Relaxed structures: GeTiO4

In GeTiO4, every Ge atom was replaced by C or Hf. Each began in the structure of GeTiO4, and the atoms and the lattice relaxed within its symmetry.

HfTiO4 (Cmmm), unstable to distortion according to a learned potential, relaxed in PBEsol (GPAW):
{"group": "Cmmm", "cell": {"a": 6.641, "b": 6.687, "c": 3.096}, "sites": [["Hf", "2c", 0, 0.5, 0.5], ["O", "4g", 0.2053, 0.5, 0], ["O", "4j", 0, 0.187, 0.5], ["Ti", "2a", 0, 0, 0]]}

HfTiO4 (Cmmm), held on the lattice of GeTiO4, relaxed in PBEsol (GPAW):
{"group": "Cmmm", "cell": {"a": 6.409, "b": 6.44, "c": 2.899}, "sites": [["Hf", "2c", 0, 0.5, 0.5], ["O", "4h", 0.19, 0, 0.5], ["O", "4i", 0, 0.2891, 0], ["Ti", "2a", 0, 0, 0]]}
